Relaxed structures: Ca2AgBiSe4

In Ca2AgBiSe4, every Se atom was replaced by S or Te. Each began in the structure of Ca2AgBiSe4, and the atoms and the lattice relaxed within its symmetry.

Ca2AgBiSe4 (P2/m), relaxed in PBEsol (GPAW):
{"group": "P2/m", "cell": {"a": 7.095, "b": 4.161, "c": 7.182, "beta": 109.84}, "sites": [["Ag", "1a", 0, 0, 0], ["Bi", "1f", 0, 0.5, 0.5], ["Ca", "1e", 0.5, 0.5, 0], ["Ca", "1g", 0.5, 0, 0.5], ["Se", "2m", 0.2492, 0, 0.7505], ["Se", "2n", 0.2423, 0.5, 0.2451]]}

Ca2AgBiSe4 (P2/m), relaxed in LDA (VASP):
{"group": "P2/m", "cell": {"a": 7.029, "b": 4.118, "c": 7.097, "beta": 109.93}, "sites": [["Ag", "1a", 0, 0, 0], ["Bi", "1f", 0, 0.5, 0.5], ["Ca", "1e", 0.5, 0.5, 0], ["Ca", "1g", 0.5, 0, 0.5], ["Se", "2m", 0.2516, 0, 0.7526], ["Se", "2n", 0.2429, 0.5, 0.2433]]}

Ca2AgBiSe4 (P2/m), relaxed in optPBE-vdW (VASP):
{"group": "P2/m", "cell": {"a": 7.235, "b": 4.243, "c": 7.335, "beta": 109.67}, "sites": [["Ag", "1a", 0, 0, 0], ["Bi", "1f", 0, 0.5, 0.5], ["Ca", "1e", 0.5, 0.5, 0], ["Ca", "1g", 0.5, 0, 0.5], ["Se", "2m", 0.2518, 0, 0.7491], ["Se", "2n", 0.248, 0.5, 0.2499]]}

Ca2AgBiSe4 (P2/m), relaxed in SCAN (VASP):
{"group": "P2/m", "cell": {"a": 7.17, "b": 4.195, "c": 7.244, "beta": 109.69}, "sites": [["Ag", "1a", 0, 0, 0], ["Bi", "1f", 0, 0.5, 0.5], ["Ca", "1e", 0.5, 0.5, 0], ["Ca", "1g", 0.5, 0, 0.5], ["Se", "2m", 0.25, 0, 0.7486], ["Se", "2n", 0.2456, 0.5, 0.2484]]}

Ca2AgBiSe4 (P2/m), relaxed in AM05 (SIESTA):
{"group": "P2/m", "cell": {"a": 7.113, "b": 4.197, "c": 7.238, "beta": 109.86}, "sites": [["Ag", "1a", 0, 0, 0], ["Bi", "1f", 0, 0.5, 0.5], ["Ca", "1e", 0.5, 0.5, 0], ["Ca", "1g", 0.5, 0, 0.5], ["Se", "2m", 0.251, 0, 0.7507], ["Se", "2n", 0.2441, 0.5, 0.2461]]}

Ca2AgBiS4 (P2/m), unstable to distortion according to a learned potential, relaxed in PBEsol (GPAW):
{"group": "P2/m", "cell": {"a": 6.821, "b": 4.003, "c": 6.897, "beta": 109.82}, "sites": [["Ag", "1a", 0, 0, 0], ["Bi", "1f", 0, 0.5, 0.5], ["Ca", "1e", 0.5, 0.5, 0], ["Ca", "1g", 0.5, 0, 0.5], ["S", "2m", 0.2517, 0, 0.7487], ["S", "2n", 0.246, 0.5, 0.249]]}

Ca2AgBiS4 (P2/m), unstable to distortion according to a learned potential, relaxed in optPBE-vdW (VASP):
{"group": "P2/m", "cell": {"a": 6.944, "b": 4.073, "c": 7.032, "beta": 109.61}, "sites": [["Ag", "1a", 0, 0, 0], ["Bi", "1f", 0, 0.5, 0.5], ["Ca", "1e", 0.5, 0.5, 0], ["Ca", "1g", 0.5, 0, 0.5], ["S", "2m", 0.2537, 0, 0.7477], ["S", "2n", 0.2514, 0.5, 0.2537]]}

Ca2AgBiS4 (P2/m), unstable to distortion according to a learned potential, relaxed in AM05 (SIESTA):
{"group": "P2/m", "cell": {"a": 6.842, "b": 4.029, "c": 6.945, "beta": 109.8}, "sites": [["Ag", "1a", 0, 0, 0], ["Bi", "1f", 0, 0.5, 0.5], ["Ca", "1e", 0.5, 0.5, 0], ["Ca", "1g", 0.5, 0, 0.5], ["S", "2m", 0.2533, 0, 0.7496], ["S", "2n", 0.2475, 0.5, 0.2492]]}

Ca2AgBiTe4 (P2/m), unstable to distortion according to a learned potential, relaxed in PBEsol (GPAW):
{"group": "P2/m", "cell": {"a": 7.612, "b": 4.414, "c": 7.616, "beta": 109.67}, "sites": [["Ag", "1a", 0, 0, 0], ["Bi", "1f", 0, 0.5, 0.5], ["Ca", "1e", 0.5, 0.5, 0], ["Ca", "1g", 0.5, 0, 0.5], ["Te", "2m", 0.243, 0, 0.7527], ["Te", "2n", 0.2361, 0.5, 0.2383]]}

Ca2AgBiTe4 (P2/m), unstable to distortion according to a learned potential, relaxed in LDA (VASP):
{"group": "P2/m", "cell": {"a": 7.541, "b": 4.373, "c": 7.547, "beta": 109.75}, "sites": [["Ag", "1a", 0, 0, 0], ["Bi", "1e", 0.5, 0.5, 0], ["Ca", "1f", 0, 0.5, 0.5], ["Ca", "1g", 0.5, 0, 0.5], ["Te", "2m", 0.2453, 0, 0.7542], ["Te", "2n", 0.2371, 0.5, 0.237]]}

Ca2AgBiTe4 (P2/m), unstable to distortion according to a learned potential, relaxed in optPBE-vdW (VASP):
{"group": "P2/m", "cell": {"a": 7.76, "b": 4.514, "c": 7.807, "beta": 109.68}, "sites": [["Ag", "1a", 0, 0, 0], ["Bi", "1f", 0, 0.5, 0.5], ["Ca", "1e", 0.5, 0.5, 0], ["Ca", "1g", 0.5, 0, 0.5], ["Te", "2m", 0.2472, 0, 0.7502], ["Te", "2n", 0.2422, 0.5, 0.2437]]}

Ca2AgBiTe4 (P2/m), unstable to distortion according to a learned potential, relaxed in SCAN (VASP):
{"group": "P2/m", "cell": {"a": 7.7, "b": 4.462, "c": 7.729, "beta": 109.49}, "sites": [["Ag", "1a", 0, 0, 0], ["Bi", "1f", 0, 0.5, 0.5], ["Ca", "1e", 0.5, 0.5, 0], ["Ca", "1g", 0.5, 0, 0.5], ["Te", "2m", 0.2439, 0, 0.75], ["Te", "2n", 0.2393, 0.5, 0.2423]]}

Ca2AgBiTe4 (P2/m), unstable to distortion according to a learned potential, relaxed in AM05 (SIESTA):
{"group": "P2/m", "cell": {"a": 7.645, "b": 4.458, "c": 7.66, "beta": 109.71}, "sites": [["Ag", "1a", 0, 0, 0], ["Bi", "1f", 0, 0.5, 0.5], ["Ca", "1e", 0.5, 0.5, 0], ["Ca", "1g", 0.5, 0, 0.5], ["Te", "2m", 0.244, 0, 0.7531], ["Te", "2n", 0.2375, 0.5, 0.239]]}

Ca2AgBiS4 (P2/m), held on the lattice of Ca2AgBiSe4, relaxed in r2SCAN (VASP):
{"group": "P2/m", "cell": {"a": 7.187, "b": 4.204, "c": 7.266, "beta": 109.54}, "sites": [["Ag", "1a", 0, 0, 0], ["Bi", "1f", 0, 0.5, 0.5], ["Ca", "1e", 0.5, 0.5, 0], ["Ca", "1g", 0.5, 0, 0.5], ["S", "2m", 0.249, 0, 0.7417], ["S", "2n", 0.2497, 0.5, 0.2592]]}

Ca2AgBiS4 (P2/m), held on the lattice of Ca2AgBiSe4, relaxed in PBEsol (GPAW):
{"group": "P2/m", "cell": {"a": 7.095, "b": 4.161, "c": 7.182, "beta": 109.84}, "sites": [["Ag", "1a", 0, 0, 0], ["Bi", "1f", 0, 0.5, 0.5], ["Ca", "1e", 0.5, 0.5, 0], ["Ca", "1g", 0.5, 0, 0.5], ["S", "2m", 0.2497, 0, 0.7427], ["S", "2n", 0.2454, 0.5, 0.2543]]}

Ca2AgBiS4 (P2/m), held on the lattice of Ca2AgBiSe4, relaxed in optPBE-vdW (VASP):
{"group": "P2/m", "cell": {"a": 7.235, "b": 4.243, "c": 7.335, "beta": 109.66}, "sites": [["Ag", "1a", 0, 0, 0], ["Bi", "1f", 0, 0.5, 0.5], ["Ca", "1e", 0.5, 0.5, 0], ["Ca", "1g", 0.5, 0, 0.5], ["S", "2m", 0.2527, 0, 0.7422], ["S", "2n", 0.2524, 0.5, 0.2601]]}

Ca2AgBiS4 (P2/m), held on the lattice of Ca2AgBiSe4, relaxed in AM05 (SIESTA):
{"group": "P2/m", "cell": {"a": 7.113, "b": 4.197, "c": 7.238, "beta": 109.86}, "sites": [["Ag", "1a", 0, 0, 0], ["Bi", "1f", 0, 0.5, 0.5], ["Ca", "1e", 0.5, 0.5, 0], ["Ca", "1g", 0.5, 0, 0.5], ["S", "2m", 0.2514, 0, 0.7434], ["S", "2n", 0.2474, 0.5, 0.2553]]}
